Computed properties of GeSnS2Te2 (P3m1)

This crystal was modelled from TiSnS2Te2 (P3m1; itself made from SnS2 by substitution) by replacing Ti by Ge.

Method
r2SCAN+D3(BJ): meta-GGA DFT (our DFT code), gave the structure
HSE06+D3(BJ): hybrid DFT (our DFT code), relaxed for itself
rVV10: plane-wave DFT (our DFT code), relaxed for itself
PBEsol+SOC: plane-wave DFT (VASP), at the r2SCAN+D3(BJ) geometry

Computing times, on virtual CPUs of a shared AMD EPYC server
Method | k-points | One run
r2SCAN+D3(BJ) (our DFT code) | 12×12×3 | 66 s on 1 CPU
rVV10 (our DFT code) | 12×12×3 | 43 s on 1 CPU
PBEsol+SOC (VASP) | 12×12×3 | not given
r2SCAN (GPAW) | 12×12×3 | not given
HISS (our DFT code) | 7×7×2 | 62 s on 2 CPUs
HSE06+D3(BJ) (our DFT code) | 10×10×3 | 55 s on 6 CPUs
One run is the wall time to compute the 6-atom cell from scratch, at fixed geometry with those k-points, plus any analysis of its bands, orbitals and charges, which differs between methods.

The formation energy's elemental references include the S8 molecule. HSE06+D3(BJ) (our DFT code): In tests on layered crystals, this functional made a layer's own lattice about 1% too small, and put the layers about 3% too close. HSE06+D3(BJ) tends to make a metal's bands too wide and its moments too large, so a GGA is often nearer to measurement. The density of states is a broadened average over interpolated bands, and can be 20% or more from the value at the Fermi level itself.

Properties
Formation energy (eV/atom): r2SCAN+D3(BJ) gives −0.238, HSE06+D3(BJ) gives −0.255, rVV10 gives −0.185
Volume per atom (Å³): r2SCAN+D3(BJ) gives 25.92, HSE06+D3(BJ) gives 24.20, rVV10 gives 26.75
Bulk modulus (GPa): rVV10 gives 33
Density of states at E_F (states/eV per atom): r2SCAN+D3(BJ) gives 0.32, HSE06+D3(BJ) gives 0.22, rVV10 gives 0.53, PBEsol+SOC gives 0.41
Shear modulus (GPa): rVV10 gives 9
Highest phonon at Γ (cm⁻¹): r2SCAN+D3(BJ) gives 329, rVV10 gives 294

It has no band gap in r2SCAN+D3(BJ), and the states at the Fermi level are mainly Te p. It has none in HSE06+D3(BJ) either.

Stability
At 0 K, r2SCAN+D3(BJ) finds no imaginary vibration at the zone centre.

Structure
The crystal is trigonal (P3m1). Its primitive cell in extended XYZ format, in Å:
6
Lattice="3.7528 0 0 -1.8764 3.25 0 0 0 12.7501" pbc="T T T"
S 1.876 1.083 9.439
S 0 0 6.567
Ge 1.876 1.083 1.56
Sn 0 2.167 8.003
Te 0 2.167 3.28
Te 0 0 12.59